Relaxed structures: CuInS2

In CuInS2, one S atom in 16 was replaced by O, Si or Te. All runs used one cell of 32 atoms, in which the atoms and the lattice relaxed.

CuInS2 (P-4m2), relaxed in HISS (our DFT code):
{"group": "P-4m2", "cell": {"a": 3.929, "c": 5.502}, "sites": [["Cu", "1a", 0, 0, 0], ["In", "1c", 0.5, 0.5, 0.5], ["S", "2g", 0, 0.5, 0.2314]]}

CuInS2 (P-4m2), relaxed in PBEsol+D3(BJ) (SIESTA):
{"group": "P-4m2", "cell": {"a": 3.898, "c": 5.417}, "sites": [["Cu", "1a", 0, 0, 0], ["In", "1c", 0.5, 0.5, 0.5], ["S", "2g", 0, 0.5, 0.2175]]}

O substituting for S in CuInS2 (P-4m2), 1 in 16, relaxed in r2SCAN (our DFT code):
{"group": "Fmm2", "cell": {"a": 15.604, "b": 15.615, "c": 10.868}, "sites": [["Cu", "8c", 0, 0.1163, 0.1342], ["Cu", "8c", 0, 0.1269, 0.6264], ["Cu", "16e", 0.2475, 0.1252, 0.6217], ["In", "8d", 0.1134, 0, 0.3596], ["In", "8d", 0.1276, 0, 0.8743], ["In", "16e", 0.1245, 0.2486, 0.8776], ["O", "4a", 0, 0, 0.2545], ["S", "4a", 0, 0, 0.7366], ["S", "8b", 0.25, 0.25, 0.236], ["S", "8c", 0, 0.2464, 0.236], ["S", "8d", 0.2469, 0, 0.2338], ["S", "16e", 0.1231, 0.1222, 0.5093], ["S", "16e", 0.1233, 0.1228, 0.0184]]}

O substituting for S in CuInS2 (P-4m2), 1 in 16, relaxed in PBEsol (our DFT code):
{"group": "Fmm2", "cell": {"a": 15.496, "b": 15.499, "c": 10.79}, "sites": [["Cu", "8d", 0.1152, 0, 0.1144], ["Cu", "8d", 0.1271, 0, 0.6237], ["Cu", "16e", 0.1253, 0.2477, 0.6286], ["In", "8c", 0, 0.1138, 0.8907], ["In", "8c", 0, 0.1274, 0.3755], ["In", "16e", 0.2483, 0.1245, 0.3724], ["O", "4a", 0, 0, 0.9996], ["S", "4a", 0, 0, 0.5157], ["S", "8b", 0.25, 0.25, 0.0162], ["S", "8c", 0, 0.2473, 0.0184], ["S", "8d", 0.2462, 0, 0.0161], ["S", "16e", 0.1223, 0.1231, 0.7386], ["S", "16e", 0.1227, 0.1231, 0.229]]}

O substituting for S in CuInS2 (P-4m2), 1 in 16, relaxed in r2SCAN+SOC (our DFT code):
{"group": "Fmm2", "cell": {"a": 15.6, "b": 15.611, "c": 10.868}, "sites": [["Cu", "8c", 0, 0.1162, 0.1343], ["Cu", "8c", 0, 0.1269, 0.6265], ["Cu", "16e", 0.2475, 0.1252, 0.6217], ["In", "8d", 0.1134, 0, 0.3596], ["In", "8d", 0.1276, 0, 0.8743], ["In", "16e", 0.1245, 0.2486, 0.8776], ["O", "4a", 0, 0, 0.2546], ["S", "4a", 0, 0, 0.7366], ["S", "8b", 0.25, 0.25, 0.236], ["S", "8c", 0, 0.2464, 0.236], ["S", "8d", 0.2469, 0, 0.2338], ["S", "16e", 0.1231, 0.1222, 0.5093], ["S", "16e", 0.1233, 0.1228, 0.0184]]}

O substituting for S in CuInS2 (P-4m2), 1 in 16, relaxed in HISS (our DFT code):
{"group": "Fmm2", "cell": {"a": 15.56, "b": 15.619, "c": 10.915}, "sites": [["Cu", "8c", 0, 0.1154, 0.1336], ["Cu", "8c", 0, 0.127, 0.6264], ["Cu", "16e", 0.2482, 0.1249, 0.6221], ["In", "8d", 0.1136, 0, 0.3624], ["In", "8d", 0.1279, 0, 0.8733], ["In", "16e", 0.1245, 0.249, 0.8771], ["O", "4a", 0, 0, 0.2637], ["S", "4a", 0, 0, 0.7403], ["S", "8b", 0.25, 0.25, 0.2404], ["S", "8c", 0, 0.2462, 0.2398], ["S", "8d", 0.2458, 0, 0.2382], ["S", "16e", 0.1232, 0.1227, 0.5053], ["S", "16e", 0.1235, 0.1231, 0.0123]]}

O substituting for S in CuInS2 (P-4m2), 1 in 16, relaxed in HSE06 (our DFT code):
{"group": "Fmm2", "cell": {"a": 15.648, "b": 15.702, "c": 10.961}, "sites": [["Cu", "8c", 0, 0.1189, 0.1303], ["Cu", "8c", 0, 0.1267, 0.6263], ["Cu", "16e", 0.2479, 0.1249, 0.6226], ["In", "8d", 0.1131, 0, 0.362], ["In", "8d", 0.1279, 0, 0.8735], ["In", "16e", 0.1247, 0.2493, 0.8774], ["O", "4a", 0, 0, 0.2621], ["S", "4a", 0, 0, 0.7394], ["S", "8b", 0.25, 0.25, 0.2392], ["S", "8c", 0, 0.2469, 0.2392], ["S", "8d", 0.2458, 0, 0.2373], ["S", "16e", 0.1233, 0.1225, 0.5069], ["S", "16e", 0.124, 0.1231, 0.0138]]}

Si substituting for S in CuInS2 (P-4m2), 1 in 16, relaxed in r2SCAN (our DFT code):
{"group": "Fmm2", "cell": {"a": 15.539, "b": 15.907, "c": 11.075}, "sites": [["Cu", "8d", 0.1282, 0, 0.3737], ["Cu", "8d", 0.1298, 0, 0.8911], ["Cu", "16e", 0.1231, 0.2497, 0.3722], ["In", "8c", 0, 0.1171, 0.6286], ["In", "8c", 0, 0.125, 0.126], ["In", "16e", 0.2456, 0.127, 0.6238], ["S", "4a", 0, 0, 0.2615], ["S", "8b", 0.25, 0.25, 0.2626], ["S", "8c", 0, 0.2489, 0.2573], ["S", "8d", 0.2452, 0, 0.76], ["S", "16e", 0.1242, 0.1259, 0.4801], ["S", "16e", 0.1265, 0.1278, 0.9872], ["Si", "4a", 0, 0, 0.7861]]}

Si substituting for S in CuInS2 (P-4m2), 1 in 16, relaxed in PBEsol (our DFT code):
{"group": "Fmm2", "cell": {"a": 15.439, "b": 15.769, "c": 10.99}, "sites": [["Cu", "8d", 0.1275, 0, 0.3741], ["Cu", "8d", 0.1322, 0, 0.8916], ["Cu", "16e", 0.1231, 0.2496, 0.372], ["In", "8c", 0, 0.116, 0.6294], ["In", "8c", 0, 0.1249, 0.1254], ["In", "16e", 0.2457, 0.127, 0.6235], ["S", "4a", 0, 0, 0.2634], ["S", "8b", 0.25, 0.25, 0.2648], ["S", "8c", 0, 0.2491, 0.2589], ["S", "8d", 0.2467, 0, 0.7616], ["S", "16e", 0.1238, 0.1258, 0.4785], ["S", "16e", 0.1264, 0.1279, 0.9845], ["Si", "4a", 0, 0, 0.7911]]}

Si substituting for S in CuInS2 (P-4m2), 1 in 16, relaxed in r2SCAN+SOC (our DFT code):
{"group": "Fmm2", "cell": {"a": 15.535, "b": 15.903, "c": 11.076}, "sites": [["Cu", "8d", 0.1282, 0, 0.3737], ["Cu", "8d", 0.1298, 0, 0.891], ["Cu", "16e", 0.1231, 0.2497, 0.3723], ["In", "8c", 0, 0.1171, 0.6287], ["In", "8c", 0, 0.125, 0.126], ["In", "16e", 0.2456, 0.127, 0.6238], ["S", "4a", 0, 0, 0.2614], ["S", "8b", 0.25, 0.25, 0.2625], ["S", "8c", 0, 0.2489, 0.2572], ["S", "8d", 0.2452, 0, 0.76], ["S", "16e", 0.1242, 0.126, 0.4802], ["S", "16e", 0.1265, 0.1278, 0.9873], ["Si", "4a", 0, 0, 0.7859]]}

Si substituting for S in CuInS2 (P-4m2), 1 in 16, relaxed in HSE06 (our DFT code):
{"group": "Fmm2", "cell": {"a": 15.52, "b": 15.98, "c": 11.205}, "sites": [["Cu", "8d", 0.1293, 0, 0.8962], ["Cu", "8d", 0.1301, 0, 0.3737], ["Cu", "16e", 0.1229, 0.2496, 0.8719], ["In", "8c", 0, 0.1186, 0.6246], ["In", "8c", 0, 0.1251, 0.1287], ["In", "16e", 0.2453, 0.1273, 0.6238], ["S", "4a", 0, 0, 0.2597], ["S", "8b", 0.25, 0.25, 0.2587], ["S", "8c", 0, 0.2498, 0.7538], ["S", "8d", 0.2394, 0, 0.756], ["S", "16e", 0.1249, 0.1263, 0.4816], ["S", "16e", 0.126, 0.1277, 0.992], ["Si", "4a", 0, 0, 0.7795]]}

Te substituting for S in CuInS2 (P-4m2), 1 in 16, relaxed in r2SCAN (our DFT code):
{"group": "Fmm2", "cell": {"a": 15.826, "b": 15.852, "c": 11.079}, "sites": [["Cu", "8d", 0.1232, 0, 0.6264], ["Cu", "8d", 0.1402, 0, 0.1399], ["Cu", "16e", 0.1245, 0.2487, 0.122], ["In", "8c", 0, 0.1231, 0.3746], ["In", "8c", 0, 0.1326, 0.8641], ["In", "16e", 0.248, 0.1257, 0.8765], ["S", "4a", 0, 0, 0.5138], ["S", "8b", 0.25, 0.25, 0.0138], ["S", "8c", 0, 0.2476, 0.5114], ["S", "8d", 0.246, 0, 0.5125], ["S", "16e", 0.1268, 0.1265, 0.7317], ["S", "16e", 0.1269, 0.127, 0.2396], ["Te", "4a", 0, 0, 0.022]]}

Te substituting for S in CuInS2 (P-4m2), 1 in 16, relaxed in PBEsol (our DFT code):
{"group": "Fmm2", "cell": {"a": 15.712, "b": 15.73, "c": 11.001}, "sites": [["Cu", "8d", 0.123, 0, 0.6263], ["Cu", "8d", 0.1405, 0, 0.1401], ["Cu", "16e", 0.1245, 0.2487, 0.1219], ["In", "8c", 0, 0.1232, 0.3745], ["In", "8c", 0, 0.1327, 0.8641], ["In", "16e", 0.2479, 0.1258, 0.8765], ["S", "4a", 0, 0, 0.5159], ["S", "8b", 0.25, 0.25, 0.0162], ["S", "8c", 0, 0.2477, 0.5137], ["S", "8d", 0.2457, 0, 0.5147], ["S", "16e", 0.1267, 0.1264, 0.7296], ["S", "16e", 0.127, 0.127, 0.2373], ["Te", "4a", 0, 0, 0.0239]]}

Te substituting for S in CuInS2 (P-4m2), 1 in 16, relaxed in r2SCAN+SOC (our DFT code):
{"group": "Fmm2", "cell": {"a": 15.82, "b": 15.847, "c": 11.08}, "sites": [["Cu", "8d", 0.1232, 0, 0.6265], ["Cu", "8d", 0.1403, 0, 0.1399], ["Cu", "16e", 0.1245, 0.2487, 0.1219], ["In", "8c", 0, 0.1231, 0.3746], ["In", "8c", 0, 0.1326, 0.8641], ["In", "16e", 0.248, 0.1257, 0.8765], ["S", "4a", 0, 0, 0.5137], ["S", "8b", 0.25, 0.25, 0.0138], ["S", "8c", 0, 0.2476, 0.5113], ["S", "8d", 0.2459, 0, 0.5124], ["S", "16e", 0.1268, 0.1265, 0.7318], ["S", "16e", 0.1269, 0.127, 0.2396], ["Te", "4a", 0, 0, 0.022]]}

Te substituting for S in CuInS2 (P-4m2), 1 in 16, relaxed in HISS (our DFT code):
{"group": "Fmm2", "cell": {"a": 15.797, "b": 15.854, "c": 11.105}, "sites": [["Cu", "8d", 0.1234, 0, 0.6264], ["Cu", "8d", 0.14, 0, 0.1388], ["Cu", "16e", 0.1247, 0.2489, 0.1222], ["In", "8c", 0, 0.123, 0.3745], ["In", "8c", 0, 0.1323, 0.8653], ["In", "16e", 0.2485, 0.1259, 0.8763], ["S", "4a", 0, 0, 0.5088], ["S", "8b", 0.25, 0.25, 0.0091], ["S", "8c", 0, 0.2473, 0.5064], ["S", "8d", 0.2463, 0, 0.5072], ["S", "16e", 0.1266, 0.1267, 0.2437], ["S", "16e", 0.1267, 0.1266, 0.7369], ["Te", "4a", 0, 0, 0.0197]]}

Te substituting for S in CuInS2 (P-4m2), 1 in 16, relaxed in HSE06 (our DFT code):
{"group": "Fmm2", "cell": {"a": 15.879, "b": 15.931, "c": 11.147}, "sites": [["Cu", "8d", 0.1234, 0, 0.6265], ["Cu", "8d", 0.14, 0, 0.1389], ["Cu", "16e", 0.1246, 0.2489, 0.1221], ["In", "8c", 0, 0.123, 0.3745], ["In", "8c", 0, 0.1323, 0.8652], ["In", "16e", 0.2484, 0.1258, 0.8763], ["S", "4a", 0, 0, 0.5104], ["S", "8b", 0.25, 0.25, 0.0106], ["S", "8c", 0, 0.2473, 0.5079], ["S", "8d", 0.2461, 0, 0.5087], ["S", "16e", 0.1267, 0.1268, 0.2423], ["S", "16e", 0.1267, 0.1266, 0.7354], ["Te", "4a", 0, 0, 0.0207]]}

Te substituting for S in CuInS2 (P-4m2), 1 in 16, relaxed in PBEsol+D3(BJ) (SIESTA):
{"group": "Fmm2", "cell": {"a": 15.685, "b": 15.704, "c": 10.929}, "sites": [["Cu", "8d", 0.123, 0, 0.6268], ["Cu", "8d", 0.1418, 0, 0.1412], ["Cu", "16e", 0.1243, 0.2486, 0.1216], ["In", "8c", 0, 0.1229, 0.3746], ["In", "8c", 0, 0.1326, 0.8637], ["In", "16e", 0.2479, 0.126, 0.8765], ["S", "4a", 0, 0, 0.5163], ["S", "8b", 0.25, 0.25, 0.0166], ["S", "8c", 0, 0.2477, 0.5134], ["S", "8d", 0.2453, 0, 0.514], ["S", "16e", 0.1269, 0.1266, 0.7292], ["S", "16e", 0.127, 0.1273, 0.2374], ["Te", "4a", 0, 0, 0.0242]]}
